Relaxed structures: B3N2P

One point defect at a time was put into B3N2P: N vacancy (site 1 of 3); P vacancy. The perfect cell has 72 atoms. Its lattice was held, and the atoms relaxed.

B3N2P (C222), relaxed in HSE06:
{"group": "C222", "cell": {"a": 3.944, "b": 11.784, "c": 3.946}, "sites": [["B", "4k", 0.25, 0.25, 0.1905], ["B", "8l", 0.2243, 0.4251, 0.7617], ["N", "2a", 0, 0, 0], ["N", "2c", 0, 0.5, 0.5], ["N", "4g", 0, 0.3415, 0], ["P", "4h", 0, 0.166, 0.5]]}

B3N2P (C222), relaxed in r2SCAN+D3(BJ):
{"group": "C222", "cell": {"a": 3.952, "b": 11.807, "c": 3.952}, "sites": [["B", "4k", 0.25, 0.25, 0.1926], ["B", "8l", 0.2248, 0.4249, 0.7612], ["N", "2a", 0, 0, 0], ["N", "2c", 0, 0.5, 0.5], ["N", "4g", 0, 0.3416, 0], ["P", "4h", 0, 0.1659, 0.5]]}

A neutral N vacancy (site 1 of 3) in B3N2P (C222), 72-atom cell, spin-polarized, relaxed in HSE06:
{"group": "C222", "cell": {"a": 11.784, "b": 11.832, "c": 7.891}, "sites": [["B", "4k", 0.25, 0.25, 0.0955], ["B", "4k", 0.25, 0.25, 0.5963], ["B", "8l", 0.0716, 0.112, 0.6188], ["B", "8l", 0.0734, 0.094, 0.1211], ["B", "8l", 0.0746, 0.247, 0.8843], ["B", "8l", 0.0757, 0.4264, 0.6198], ["B", "8l", 0.0765, 0.2484, 0.3807], ["B", "8l", 0.0768, 0.4268, 0.1182], ["B", "8l", 0.2434, 0.0819, 0.9008], ["B", "8l", 0.2453, 0.0824, 0.4064], ["N", "2a", 0, 0, 0], ["N", "4e", 0.1641, 0.5, 0], ["N", "4f", 0.1604, 0.5, 0.5], ["N", "4g", 0, 0.3375, 0], ["N", "4h", 0, 0.3369, 0.5], ["N", "4j", 0, 0.5, 0.2488], ["N", "8l", 0.0008, 0.1762, 0.2467], ["N", "8l", 0.157, 0.167, 0.0011], ["N", "8l", 0.1588, 0.1729, 0.4998], ["P", "8l", 0.1542, 0.0022, 0.7376], ["P", "8l", 0.1683, 0.3357, 0.7512], ["P", "8l", 0.1695, 0.3373, 0.249]]}

A neutral N vacancy (site 1 of 3) in B3N2P (C222), 72-atom cell, spin-polarized, relaxed in PBEsol:
{"group": "C222", "cell": {"a": 11.798, "b": 11.839, "c": 7.902}, "sites": [["B", "4k", 0.25, 0.25, 0.0949], ["B", "4k", 0.25, 0.25, 0.5957], ["B", "8l", 0.0714, 0.112, 0.619], ["B", "8l", 0.0734, 0.094, 0.1209], ["B", "8l", 0.0746, 0.2471, 0.8844], ["B", "8l", 0.0756, 0.4264, 0.6198], ["B", "8l", 0.0765, 0.2484, 0.3807], ["B", "8l", 0.0768, 0.4268, 0.1182], ["B", "8l", 0.2434, 0.0818, 0.9012], ["B", "8l", 0.2452, 0.0824, 0.4071], ["N", "2a", 0, 0, 0], ["N", "4e", 0.1641, 0.5, 0], ["N", "4f", 0.1601, 0.5, 0.5], ["N", "4g", 0, 0.3376, 0], ["N", "4h", 0, 0.3369, 0.5], ["N", "4j", 0, 0.5, 0.2487], ["N", "8l", 0.0009, 0.1762, 0.2465], ["N", "8l", 0.1569, 0.167, 0.001], ["N", "8l", 0.1585, 0.1728, 0.4996], ["P", "8l", 0.1543, 0.0023, 0.7374], ["P", "8l", 0.1686, 0.3357, 0.7511], ["P", "8l", 0.1699, 0.3374, 0.249]]}

A neutral N vacancy (site 1 of 3) in B3N2P (C222), 72-atom cell, spin-polarized, relaxed in r2SCAN:
{"group": "C222", "cell": {"a": 11.838, "b": 11.891, "c": 7.924}, "sites": [["B", "4k", 0.25, 0.25, 0.0969], ["B", "4k", 0.25, 0.25, 0.5974], ["B", "8l", 0.0725, 0.1118, 0.6201], ["B", "8l", 0.0737, 0.0937, 0.1212], ["B", "8l", 0.0748, 0.2472, 0.8839], ["B", "8l", 0.076, 0.4262, 0.6201], ["B", "8l", 0.0767, 0.2485, 0.3806], ["B", "8l", 0.077, 0.4266, 0.1186], ["B", "8l", 0.2436, 0.082, 0.8998], ["B", "8l", 0.2454, 0.0825, 0.4051], ["N", "2a", 0, 0, 0], ["N", "4e", 0.1639, 0.5, 0], ["N", "4f", 0.1604, 0.5, 0.5], ["N", "4g", 0, 0.3374, 0], ["N", "4h", 0, 0.3368, 0.5], ["N", "4j", 0, 0.5, 0.2489], ["N", "8l", 0.0006, 0.176, 0.2467], ["N", "8l", 0.1571, 0.1669, 0.0011], ["N", "8l", 0.1588, 0.1729, 0.5001], ["P", "8l", 0.1544, 0.0021, 0.738], ["P", "8l", 0.1682, 0.3357, 0.7512], ["P", "8l", 0.1692, 0.3371, 0.2491]]}

A neutral N vacancy (site 1 of 3) in B3N2P (C222), 72-atom cell, spin-polarized, relaxed in r2SCAN+D3(BJ):
{"group": "C222", "cell": {"a": 11.807, "b": 11.856, "c": 7.903}, "sites": [["B", "4k", 0.25, 0.25, 0.0966], ["B", "4k", 0.25, 0.25, 0.5972], ["B", "8l", 0.0721, 0.1116, 0.6196], ["B", "8l", 0.0737, 0.0937, 0.1212], ["B", "8l", 0.0748, 0.2472, 0.8839], ["B", "8l", 0.0759, 0.4262, 0.6201], ["B", "8l", 0.0767, 0.2485, 0.3806], ["B", "8l", 0.077, 0.4266, 0.1185], ["B", "8l", 0.2435, 0.082, 0.8999], ["B", "8l", 0.2454, 0.0825, 0.4053], ["N", "2a", 0, 0, 0], ["N", "4e", 0.1639, 0.5, 0], ["N", "4f", 0.1603, 0.5, 0.5], ["N", "4g", 0, 0.3374, 0], ["N", "4h", 0, 0.3368, 0.5], ["N", "4j", 0, 0.5, 0.2488], ["N", "8l", 0.0007, 0.176, 0.2468], ["N", "8l", 0.157, 0.1669, 0.0011], ["N", "8l", 0.1587, 0.1728, 0.5], ["P", "8l", 0.1544, 0.0021, 0.7379], ["P", "8l", 0.1682, 0.3357, 0.7512], ["P", "8l", 0.1693, 0.3372, 0.249]]}

A neutral P vacancy in B3N2P (C222), 72-atom cell, spin-polarized, relaxed in HSE06:
{"group": "C2", "cell": {"a": 11.832, "b": 11.784, "c": 7.891, "beta": 90.0}, "sites": [["B", "4c", 0.0735, 0.4285, 0.6535], ["B", "4c", 0.0748, 0.0919, 0.6302], ["B", "4c", 0.0748, 0.2423, 0.8683], ["B", "4c", 0.0749, 0.2428, 0.3695], ["B", "4c", 0.0753, 0.092, 0.131], ["B", "4c", 0.0805, 0.5831, 0.3624], ["B", "4c", 0.0829, 0.4165, 0.1543], ["B", "4c", 0.0836, 0.9166, 0.3458], ["B", "4c", 0.0841, 0.9158, 0.8454], ["B", "4c", 0.0912, 0.7392, 0.6295], ["B", "4c", 0.092, 0.5923, 0.8703], ["B", "4c", 0.0929, 0.7411, 0.1315], ["B", "4c", 0.2381, 0.5907, 0.629], ["B", "4c", 0.2406, 0.5919, 0.1323], ["B", "4c", 0.2421, 0.7415, 0.8682], ["B", "4c", 0.243, 0.7425, 0.3675], ["B", "4c", 0.2484, 0.4166, 0.8438], ["B", "4c", 0.2488, 0.416, 0.3461], ["N", "2a", 0, 0.1671, 0], ["N", "2b", 0, 0.167, 0.5], ["N", "4c", 0.0001, 0.0079, 0.7502], ["N", "4c", 0.0008, 0.3277, 0.2512], ["N", "4c", 0.0012, 0.6636, 0.7485], ["N", "4c", 0.161, 0.6617, 0.4999], ["N", "4c", 0.1633, 0.5064, 0.2516], ["N", "4c", 0.1634, 0.5093, 0.7486], ["N", "4c", 0.1668, 0.6667, 0.001], ["N", "4c", 0.1671, 0.825, 0.2505], ["N", "4c", 0.1672, 0.1669, 0.7493], ["N", "4c", 0.1672, 0.8241, 0.7491], ["N", "4c", 0.1673, 0.1672, 0.2508], ["P", "2a", 0, 0.5008, 0], ["P", "2a", 0, 0.8316, 0], ["P", "2b", 0, 0.8322, 0.5], ["P", "4c", 0.1606, 0.3387, 0.5014], ["P", "4c", 0.1665, 0.3327, 0.9996], ["P", "4c", 0.1675, 0.0007, 0.5002], ["P", "4c", 0.1679, 0.0005, 0.0002]]}

A neutral P vacancy in B3N2P (C222), 72-atom cell, spin-polarized, relaxed in PBEsol:
{"group": "C2", "cell": {"a": 11.839, "b": 11.798, "c": 7.902, "beta": 90.0}, "sites": [["B", "4c", 0.0735, 0.4281, 0.6535], ["B", "4c", 0.0748, 0.092, 0.6303], ["B", "4c", 0.0749, 0.2421, 0.8682], ["B", "4c", 0.075, 0.2426, 0.3696], ["B", "4c", 0.0753, 0.0921, 0.131], ["B", "4c", 0.081, 0.5835, 0.3628], ["B", "4c", 0.0829, 0.4167, 0.155], ["B", "4c", 0.0836, 0.9166, 0.3451], ["B", "4c", 0.0841, 0.9158, 0.8448], ["B", "4c", 0.0912, 0.7392, 0.6296], ["B", "4c", 0.092, 0.5925, 0.8702], ["B", "4c", 0.0929, 0.741, 0.1316], ["B", "4c", 0.2382, 0.5908, 0.6289], ["B", "4c", 0.2407, 0.592, 0.1323], ["B", "4c", 0.242, 0.7414, 0.8683], ["B", "4c", 0.2429, 0.7423, 0.3677], ["B", "4c", 0.2483, 0.4165, 0.843], ["B", "4c", 0.249, 0.416, 0.3454], ["N", "2a", 0, 0.1671, 0], ["N", "2b", 0, 0.167, 0.5], ["N", "4c", 0.0001, 0.0081, 0.7503], ["N", "4c", 0.0008, 0.3276, 0.2516], ["N", "4c", 0.0011, 0.6637, 0.7484], ["N", "4c", 0.161, 0.6617, 0.4997], ["N", "4c", 0.1632, 0.5094, 0.7482], ["N", "4c", 0.1635, 0.5066, 0.2516], ["N", "4c", 0.1668, 0.6667, 0.001], ["N", "4c", 0.1671, 0.8248, 0.2506], ["N", "4c", 0.1671, 0.1669, 0.7493], ["N", "4c", 0.1672, 0.8239, 0.7492], ["N", "4c", 0.1673, 0.1671, 0.2509], ["P", "2a", 0, 0.5006, 0], ["P", "2a", 0, 0.8318, 0], ["P", "2b", 0, 0.8326, 0.5], ["P", "4c", 0.1608, 0.3388, 0.5014], ["P", "4c", 0.1664, 0.333, 0.9996], ["P", "4c", 0.1674, 0.0004, 0.5002], ["P", "4c", 0.168, 0.0002, 0.0003]]}

A neutral P vacancy in B3N2P (C222), 72-atom cell, spin-polarized, relaxed in r2SCAN:
{"group": "C2", "cell": {"a": 11.891, "b": 11.838, "c": 7.924, "beta": 90.0}, "sites": [["B", "4c", 0.0746, 0.4277, 0.6533], ["B", "4c", 0.0749, 0.2431, 0.3697], ["B", "4c", 0.075, 0.2426, 0.869], ["B", "4c", 0.075, 0.0916, 0.6298], ["B", "4c", 0.0755, 0.0918, 0.1307], ["B", "4c", 0.0808, 0.5838, 0.3628], ["B", "4c", 0.0827, 0.4166, 0.1534], ["B", "4c", 0.0837, 0.9166, 0.3471], ["B", "4c", 0.0841, 0.9157, 0.8465], ["B", "4c", 0.0911, 0.7394, 0.6289], ["B", "4c", 0.0919, 0.5919, 0.8703], ["B", "4c", 0.093, 0.7415, 0.1308], ["B", "4c", 0.2382, 0.5904, 0.6286], ["B", "4c", 0.2407, 0.5918, 0.1319], ["B", "4c", 0.2424, 0.7419, 0.8682], ["B", "4c", 0.2435, 0.7429, 0.3673], ["B", "4c", 0.2486, 0.4166, 0.8456], ["B", "4c", 0.2487, 0.4161, 0.3476], ["N", "2a", 0, 0.167, 0], ["N", "2b", 0, 0.167, 0.5], ["N", "4c", 0, 0.0079, 0.2499], ["N", "4c", 0.0006, 0.3276, 0.2509], ["N", "4c", 0.0012, 0.6634, 0.7479], ["N", "4c", 0.1612, 0.6618, 0.5003], ["N", "4c", 0.1629, 0.5064, 0.2521], ["N", "4c", 0.1637, 0.5091, 0.7489], ["N", "4c", 0.1668, 0.6667, 0.001], ["N", "4c", 0.1672, 0.1673, 0.2507], ["N", "4c", 0.1672, 0.825, 0.2504], ["N", "4c", 0.1673, 0.8242, 0.7491], ["N", "4c", 0.1674, 0.1669, 0.7493], ["P", "2a", 0, 0.501, 0], ["P", "2a", 0, 0.8314, 0], ["P", "2b", 0, 0.832, 0.5], ["P", "4c", 0.1607, 0.3384, 0.5014], ["P", "4c", 0.1664, 0.3326, 0.9999], ["P", "4c", 0.1675, 0.0009, 0.5002], ["P", "4c", 0.1678, 0.0007, 0.9999]]}

A neutral P vacancy in B3N2P (C222), 72-atom cell, spin-polarized, relaxed in r2SCAN+D3(BJ):
{"group": "C2", "cell": {"a": 11.856, "b": 11.807, "c": 7.903, "beta": 90.0}, "sites": [["B", "4c", 0.0744, 0.428, 0.6531], ["B", "4c", 0.0749, 0.2431, 0.3697], ["B", "4c", 0.075, 0.0917, 0.6299], ["B", "4c", 0.075, 0.2425, 0.8688], ["B", "4c", 0.0755, 0.0919, 0.1307], ["B", "4c", 0.0805, 0.5835, 0.3631], ["B", "4c", 0.0828, 0.4165, 0.1535], ["B", "4c", 0.0836, 0.9166, 0.3469], ["B", "4c", 0.0841, 0.9158, 0.8464], ["B", "4c", 0.0911, 0.7394, 0.629], ["B", "4c", 0.0919, 0.592, 0.8704], ["B", "4c", 0.0929, 0.7414, 0.1311], ["B", "4c", 0.2382, 0.5905, 0.6287], ["B", "4c", 0.2407, 0.5918, 0.1321], ["B", "4c", 0.2423, 0.7418, 0.8683], ["B", "4c", 0.2434, 0.7428, 0.3674], ["B", "4c", 0.2485, 0.4166, 0.8453], ["B", "4c", 0.2487, 0.4161, 0.3474], ["N", "2a", 0, 0.167, 0], ["N", "2b", 0, 0.167, 0.5], ["N", "4c", 0, 0.008, 0.7502], ["N", "4c", 0.0006, 0.3276, 0.251], ["N", "4c", 0.0012, 0.6635, 0.7479], ["N", "4c", 0.1611, 0.6618, 0.5003], ["N", "4c", 0.1629, 0.5064, 0.2522], ["N", "4c", 0.1637, 0.5092, 0.7488], ["N", "4c", 0.1668, 0.6667, 0.001], ["N", "4c", 0.1672, 0.825, 0.2504], ["N", "4c", 0.1672, 0.1672, 0.2508], ["N", "4c", 0.1673, 0.8241, 0.7491], ["N", "4c", 0.1673, 0.1669, 0.7493], ["P", "2a", 0, 0.5009, 0], ["P", "2a", 0, 0.8314, 0], ["P", "2b", 0, 0.8321, 0.5], ["P", "4c", 0.1607, 0.3385, 0.5014], ["P", "4c", 0.1664, 0.3326, 0.9998], ["P", "4c", 0.1675, 0.0008, 0.5002], ["P", "4c", 0.1679, 0.0007, 0.9999]]}
